Relaxed structures: W2CSi

In W2CSi, every Si atom was replaced by Al, Ge or Ta. Each began in the structure of W2CSi, and the atoms and the lattice relaxed within its symmetry.

W2CAl (R-3m), unstable to distortion according to a learned potential, relaxed in PBEsol (VASP):
{"group": "R-3m", "cell": {"a": 2.908, "c": 21.451}, "sites": [["Al", "3b", 0, 0, 0.5], ["C", "3a", 0, 0, 0], ["W", "6c", 0, 0, 0.2724]]}

W2CGe (R-3m), unstable to distortion according to a learned potential, relaxed in PBEsol (VASP):
{"group": "R-3m", "cell": {"a": 3.074, "c": 19.509}, "sites": [["C", "3a", 0, 0, 0], ["Ge", "3b", 0, 0, 0.5], ["W", "6c", 0, 0, 0.2752]]}

W2CTa (R-3m), relaxed in PBEsol (VASP):
{"group": "R-3m", "cell": {"a": 3.02, "c": 21.087}, "sites": [["C", "3a", 0, 0, 0], ["Ta", "3b", 0, 0, 0.5], ["W", "6c", 0, 0, 0.2761]]}

W2CAl (R-3m), held on the lattice of W2CSi, relaxed in r2SCAN (our DFT code) (doubtful):
{"group": "R-3m", "cell": {"a": 2.902, "c": 20.724}, "sites": [["Al", "3b", 0, 0, 0.5], ["C", "3a", 0, 0, 0], ["W", "6c", 0, 0, 0.2717]]}

W2CAl (R-3m), held on the lattice of W2CSi, relaxed in PBEsol (VASP):
{"group": "R-3m", "cell": {"a": 2.942, "c": 20.23}, "sites": [["Al", "3b", 0, 0, 0.5], ["C", "3a", 0, 0, 0], ["W", "6c", 0, 0, 0.2731]]}
